Relaxed structures: C

The amount of Co in C was varied, by putting it in place of one C atom (site 1 of 2) in cells of 48, 28 and 16 atoms. In each cell the atoms and the lattice relaxed.

C (P63/mmc), relaxed in rev-vdW-DF2 (VASP):
{"group": "P6_3/mmc", "cell": {"a": 2.466, "c": 6.615}, "sites": [["C", "2b", 0, 0, 0.25], ["C", "2c", "1/3", "2/3", 0.25]]}

C (P63/mmc), relaxed in LDA (GPAW):
{"group": "P6_3/mmc", "cell": {"a": 2.445, "c": 6.532}, "sites": [["C", "2b", 0, 0, 0.25], ["C", "2c", "1/3", "2/3", 0.25]]}

C (P63/mmc), relaxed in vdW-DF-C09 (SIESTA):
{"group": "P6_3/mmc", "cell": {"a": 2.493, "c": 6.256}, "sites": [["C", "2b", 0, 0, 0.25], ["C", "2c", "1/3", "2/3", 0.25]]}

Co substituting for C (site 1 of 2) in C (P63/mmc), 2.08% Co, spin-polarized, relaxed in rev-vdW-DF2 (VASP):
{"group": "R32", "cell": {"a": 8.625, "c": 19.946}, "sites": [["C", "3a", 0, 0, 0], ["C", "6c", 0, 0, 0.1666], ["C", "6c", 0, 0, 0.3331], ["C", "9d", 0, 0.3334, 0], ["C", "9d", 0, 0.5001, 0], ["C", "9d", 0, 0.8333, 0], ["C", "9e", 0, 0.1941, 0.5], ["C", "9e", 0, 0.5021, 0.5], ["C", "9e", 0, 0.6652, 0.5], ["C", "18f", 0, 0.8333, 0.667], ["C", "18f", 0.0001, 0.5, 0.3335], ["C", "18f", 0.0037, 0.1653, 0.8334], ["C", "18f", 0.0094, 0.5044, 0.8333], ["Co", "3b", 0, 0, 0.5]]}

Co substituting for C (site 1 of 2) in C (P63/mmc), 3.57% Co, spin-polarized, relaxed in rev-vdW-DF2 (VASP):
{"group": "P-6", "cell": {"a": 6.633, "c": 6.694}, "sites": [["C", "1a", 0, 0, 0], ["C", "1d", "1/3", "2/3", 0.5], ["C", "1e", "2/3", "1/3", 0], ["C", "3j", 0.0952, 0.6191, 0], ["C", "3j", 0.1427, 0.4285, 0], ["C", "3j", 0.2382, 0.0476, 0], ["C", "3j", 0.4285, 0.2855, 0], ["C", "3k", 0.0562, 0.7802, 0.5], ["C", "3k", 0.1426, 0.4353, 0.5], ["C", "3k", 0.4389, 0.296, 0.5], ["C", "3k", 0.4736, 0.0988, 0.5], ["Co", "1b", 0, 0, 0.5]]}

Co substituting for C (site 1 of 2) in C (P63/mmc), 3.57% Co, spin-polarized, relaxed in r2SCAN+rVV10 (VASP) (doubtful):
{"group": "P-6", "cell": {"a": 6.611, "c": 6.725}, "sites": [["C", "1b", 0, 0, 0.5], ["C", "1c", "1/3", "2/3", 0], ["C", "1f", "2/3", "1/3", 0.5], ["C", "3j", 0.056, 0.276, 0], ["C", "3j", 0.1429, 0.7076, 0], ["C", "3j", 0.4389, 0.1426, 0], ["C", "3j", 0.4733, 0.3746, 0], ["C", "3k", 0.0952, 0.4761, 0.5], ["C", "3k", 0.1427, 0.7142, 0.5], ["C", "3k", 0.2382, 0.1905, 0.5], ["C", "3k", 0.4285, 0.143, 0.5], ["Co", "1a", 0, 0, 0]]}

Co substituting for C (site 1 of 2) in C (P63/mmc), 6.25% Co, relaxed in rev-vdW-DF2 (VASP) (doubtful):
{"group": "P-6m2", "cell": {"a": 5.078, "c": 6.69}, "sites": [["C", "1b", 0, 0, 0.5], ["C", "1d", "1/3", "2/3", 0.5], ["C", "1e", "2/3", "1/3", 0], ["C", "3j", 0.1881, 0.3761, 0], ["C", "3j", 0.5022, 0.0043, 0], ["C", "3k", 0.3337, 0.1669, 0.5], ["C", "3k", 0.5001, 0.0003, 0.5], ["Co", "1a", 0, 0, 0]]}

Co substituting for C (site 1 of 2) in C (P63/mmc), 6.25% Co, relaxed in LDA (GPAW):
{"group": "P-6m2", "cell": {"a": 5.032, "c": 6.579}, "sites": [["C", "1b", 0, 0, 0.5], ["C", "1d", "1/3", "2/3", 0.5], ["C", "1e", "2/3", "1/3", 0], ["C", "3j", 0.1883, 0.3765, 0], ["C", "3j", 0.5025, 0.005, 0], ["C", "3k", 0.3337, 0.1669, 0.5], ["C", "3k", 0.5002, 0.0003, 0.5], ["Co", "1a", 0, 0, 0]]}

Co substituting for C (site 1 of 2) in C (P63/mmc), 6.25% Co, relaxed in r2SCAN+rVV10 (VASP):
{"group": "P-6m2", "cell": {"a": 5.06, "c": 6.714}, "sites": [["C", "1b", 0, 0, 0.5], ["C", "1d", "1/3", "2/3", 0.5], ["C", "1e", "2/3", "1/3", 0], ["C", "3j", 0.1877, 0.3754, 0], ["C", "3j", 0.502, 0.0041, 0], ["C", "3k", 0.3337, 0.1668, 0.5], ["C", "3k", 0.5001, 0.0003, 0.5], ["Co", "1a", 0, 0, 0]]}

Co substituting for C (site 1 of 2) in C (P63/mmc), 6.25% Co, relaxed in vdW-DF-C09 (SIESTA):
{"group": "P-6m2", "cell": {"a": 5.128, "c": 6.298}, "sites": [["C", "1b", 0, 0, 0.5], ["C", "1d", "1/3", "2/3", 0.5], ["C", "1e", "2/3", "1/3", 0], ["C", "3j", 0.187, 0.3739, 0], ["C", "3j", 0.5024, 0.0049, 0], ["C", "3k", 0.334, 0.167, 0.5], ["C", "3k", 0.5002, 0.0004, 0.5], ["Co", "1a", 0, 0, 0]]}
